Orthorhombic SrCa2Cr6Ge6 from first principles

The starting structure is that of SrNi2P2 (Immm), with Ni replaced by Cr, the Sr on one of its sites replaced by Ca, and P replaced by Ge.

VASP relaxed the atoms and the lattice in PBE, with PBE PAW potentials (Ca_pv, Cr_pv, Ge_d, Sr_sv), a 520 eV cutoff, Gaussian smearing of 0.1 eV and 7×7×7 k-points along the computed cell's own vectors. The spins are collinear and spin–orbit coupling is left out, so no moment has an orbital part. An atom's moment is the part within a sphere round it, so the atoms' moments needn't add up to the cell's. In a test, such moments on V to Ni lay typically 0.2 to 0.4 μB from measured ordered moments. In a test, a search of spin orders like the one below ended with antiparallel spins for three in four known antiferromagnets, and with parallel ones for seven in eight ferromagnets.

Computing times, on virtual CPUs of a shared server
Method | k-points | Work | Runs | Total CPU time
PBE (VASP) | 7×7×7 | 1 cell of 15 atoms, relaxed | 11 | 16 h
A total includes any relaxation, mostly from another method's geometry, and further runs for band edges, spin states, other properties or references, whose cells and meshes can differ.

The PBE formation energy is against the pure elements, each relaxed by the same method, and has no fitted corrections. In a test on known compounds, such values lay typically 0.05 eV per atom from measured enthalpies, and over 0.18 in one case of ten. It doesn't show whether the crystal is stable against other compounds.

The crystal is orthorhombic (Immm). Its 15-atom cell in fractional coordinates:
a, b, c = 4.063, 8.566, 8.566 Å; α, β, γ = 89.04°, 76.28°, 103.72°
Ca 0 0.3342 0.3342
Ca 0 0.6658 0.6658
Cr 0.7494 0.5836 0.0848
Cr 0.7507 0.2507 0.7493
Cr 0.2493 0.7493 0.2507
Cr 0.2506 0.0848 0.5836
Cr 0.2506 0.4164 0.9152
Cr 0.7494 0.9152 0.4164
Ge 0.6173 0.2867 0.052
Ge 0.3827 0.7133 0.948
Ge 0.6173 0.948 0.7133
Ge 0.3848 0.3848 0.6152
Ge 0.3827 0.052 0.2867
Ge 0.6152 0.6152 0.3848
Sr 0 0 0

Spin moments in μB, in the same order of atoms:
PBE: 0.00 0.00 2.67 2.73 −2.73 −2.67 −2.67 2.67 0.00 0.00 0.00 0.00 0.00 0.00 0.00

Net spin moment of the 15-atom cell: PBE gives 0.00 μB
Formation energy: PBE gives −0.189 eV/atom
Volume: PBE gives 18.70 Å³ per atom

In PBE the state given has antiparallel spins that cancel, and no gap or one of under 0.1 eV. Its spins started with sizes of 3 μB on Cr. The crystal was first relaxed from a start with parallel spins, and two other patterns of signs were then tried at that geometry. The lower lay 61 meV per atom of Cr below the first state, so it was relaxed in its turn and is the one given. The first had parallel spins, with a net moment of 15.65 μB for this cell. An order that wasn't tried may lie lower. The relaxation kept the symmetry of the atoms and their starting spins. Any distortions of under 0.02 Å were then averaged out.